Relaxed structures: SrLaAuSTe2

In SrLaAuSTe2, one Sr atom in 6 was replaced by Na or K. All runs used one cell of 36 atoms, in which the atoms and the lattice relaxed.

Na substituting for Sr in SrLaAuSTe2 (Cmcm), 1 in 6, relaxed in r2SCAN (doubtful: the cells may differ in a second way, such as a distortion that only some of them made, so their differences needn't come from the stated change):
{"group": "Amm2", "cell": {"a": 10.887, "b": 13.502, "c": 14.658}, "sites": [["Au", "2a", 0, 0, 0.8513], ["Au", "2b", 0.5, 0, 0.8148], ["Au", "4d", 0, 0.1214, 0.3705], ["Au", "4e", 0.5, 0.2148, 0.2952], ["La", "4c", 0.2649, 0, 0.3353], ["La", "8f", 0.245, 0.1642, 0.8318], ["Na", "2b", 0.5, 0, 0.0616], ["S", "2a", 0, 0, 0.2483], ["S", "2b", 0.5, 0, 0.4181], ["S", "4d", 0, 0.159, 0.7521], ["S", "4e", 0.5, 0.1614, 0.9135], ["Sr", "2a", 0, 0, 0.6086], ["Sr", "4d", 0, 0.1729, 0.1145], ["Sr", "4e", 0.5, 0.1676, 0.5539], ["Te", "4c", 0.1743, 0, 0.9864], ["Te", "4c", 0.3191, 0, 0.6816], ["Te", "8f", 0.1858, 0.1696, 0.4854], ["Te", "8f", 0.3142, 0.1653, 0.1806]]}

Na substituting for Sr in SrLaAuSTe2 (Cmcm), 1 in 6, relaxed in PBEsol:
{"group": "Amm2", "cell": {"a": 10.756, "b": 12.892, "c": 14.42}, "sites": [["Au", "2a", 0, 0, 0.8574], ["Au", "2b", 0.5, 0, 0.81], ["Au", "4d", 0, 0.1662, 0.3556], ["Au", "4e", 0.5, 0.1721, 0.3114], ["La", "4c", 0.2514, 0, 0.3324], ["La", "8f", 0.251, 0.1663, 0.8332], ["Na", "2b", 0.5, 0, 0.0579], ["S", "2a", 0, 0, 0.2583], ["S", "2b", 0.5, 0, 0.4072], ["S", "4d", 0, 0.1664, 0.7585], ["S", "4e", 0.5, 0.1656, 0.9081], ["Sr", "2a", 0, 0, 0.6125], ["Sr", "4d", 0, 0.1666, 0.1123], ["Sr", "4e", 0.5, 0.1696, 0.5537], ["Te", "4c", 0.1828, 0, 0.9903], ["Te", "4c", 0.3173, 0, 0.676], ["Te", "8f", 0.1827, 0.1665, 0.4897], ["Te", "8f", 0.3171, 0.1663, 0.1771]]}

Na substituting for Sr in SrLaAuSTe2 (Cmcm), 1 in 6, relaxed in r2SCAN+D3(BJ)-ATM (doubtful: the cells may differ in a second way, such as a distortion that only some of them made, so their differences needn't come from the stated change):
{"group": "Amm2", "cell": {"a": 10.834, "b": 13.371, "c": 14.555}, "sites": [["Au", "2a", 0, 0, 0.8523], ["Au", "2b", 0.5, 0, 0.8148], ["Au", "4d", 0, 0.1257, 0.3684], ["Au", "4e", 0.5, 0.2101, 0.2976], ["La", "4c", 0.264, 0, 0.3347], ["La", "8f", 0.2455, 0.1647, 0.832], ["Na", "2b", 0.5, 0, 0.062], ["S", "2a", 0, 0, 0.2482], ["S", "2b", 0.5, 0, 0.4171], ["S", "4d", 0, 0.1602, 0.7523], ["S", "4e", 0.5, 0.1615, 0.9143], ["Sr", "2a", 0, 0, 0.6082], ["Sr", "4d", 0, 0.172, 0.1133], ["Sr", "4e", 0.5, 0.168, 0.5546], ["Te", "4c", 0.176, 0, 0.9875], ["Te", "4c", 0.3192, 0, 0.6803], ["Te", "8f", 0.1856, 0.1693, 0.4866], ["Te", "8f", 0.3147, 0.1651, 0.1792]]}

K substituting for Sr in SrLaAuSTe2 (Cmcm), 1 in 6, relaxed in r2SCAN (doubtful: the cells may differ in a second way, such as a distortion that only some of them made, so their differences needn't come from the stated change):
{"group": "Amm2", "cell": {"a": 10.893, "b": 13.57, "c": 14.73}, "sites": [["Au", "2a", 0, 0, 0.8492], ["Au", "2b", 0.5, 0, 0.8153], ["Au", "4d", 0, 0.1195, 0.372], ["Au", "4e", 0.5, 0.2141, 0.2919], ["K", "2b", 0.5, 0, 0.0615], ["La", "4c", 0.2643, 0, 0.3357], ["La", "8f", 0.2447, 0.1644, 0.8322], ["S", "2a", 0, 0, 0.249], ["S", "2b", 0.5, 0, 0.4178], ["S", "4d", 0, 0.1582, 0.7518], ["S", "4e", 0.5, 0.1644, 0.9105], ["Sr", "2a", 0, 0, 0.6087], ["Sr", "4d", 0, 0.1738, 0.1156], ["Sr", "4e", 0.5, 0.1666, 0.5536], ["Te", "4c", 0.1714, 0, 0.9856], ["Te", "4c", 0.3195, 0, 0.6827], ["Te", "8f", 0.1861, 0.1695, 0.4852], ["Te", "8f", 0.3091, 0.1674, 0.1826]]}

K substituting for Sr in SrLaAuSTe2 (Cmcm), 1 in 6, relaxed in PBEsol:
{"group": "Amm2", "cell": {"a": 10.777, "b": 12.933, "c": 14.467}, "sites": [["Au", "2a", 0, 0, 0.8565], ["Au", "2b", 0.5, 0, 0.8098], ["Au", "4d", 0, 0.1665, 0.3556], ["Au", "4e", 0.5, 0.1703, 0.3098], ["K", "2b", 0.5, 0, 0.0587], ["La", "4c", 0.251, 0, 0.3317], ["La", "8f", 0.2502, 0.1656, 0.8343], ["S", "2a", 0, 0, 0.2586], ["S", "2b", 0.5, 0, 0.4058], ["S", "4d", 0, 0.1661, 0.759], ["S", "4e", 0.5, 0.1682, 0.9053], ["Sr", "2a", 0, 0, 0.6127], ["Sr", "4d", 0, 0.1672, 0.1129], ["Sr", "4e", 0.5, 0.1686, 0.5532], ["Te", "4c", 0.1803, 0, 0.9905], ["Te", "4c", 0.3171, 0, 0.6765], ["Te", "8f", 0.1826, 0.166, 0.4892], ["Te", "8f", 0.3134, 0.1696, 0.1788]]}

K substituting for Sr in SrLaAuSTe2 (Cmcm), 1 in 6, relaxed in r2SCAN+D3(BJ)-ATM (doubtful: the cells may differ in a second way, such as a distortion that only some of them made, so their differences needn't come from the stated change):
{"group": "Amm2", "cell": {"a": 10.841, "b": 13.436, "c": 14.627}, "sites": [["Au", "2a", 0, 0, 0.8499], ["Au", "2b", 0.5, 0, 0.8153], ["Au", "4d", 0, 0.1236, 0.3698], ["Au", "4e", 0.5, 0.2093, 0.2944], ["K", "2b", 0.5, 0, 0.0618], ["La", "4c", 0.2635, 0, 0.3348], ["La", "8f", 0.2451, 0.1648, 0.8325], ["S", "2a", 0, 0, 0.2486], ["S", "2b", 0.5, 0, 0.4168], ["S", "4d", 0, 0.1594, 0.7522], ["S", "4e", 0.5, 0.1648, 0.9114], ["Sr", "2a", 0, 0, 0.6085], ["Sr", "4d", 0, 0.173, 0.1144], ["Sr", "4e", 0.5, 0.1668, 0.5543], ["Te", "4c", 0.1726, 0, 0.9868], ["Te", "4c", 0.3194, 0, 0.6815], ["Te", "8f", 0.1859, 0.169, 0.4863], ["Te", "8f", 0.3097, 0.1676, 0.1811]]}
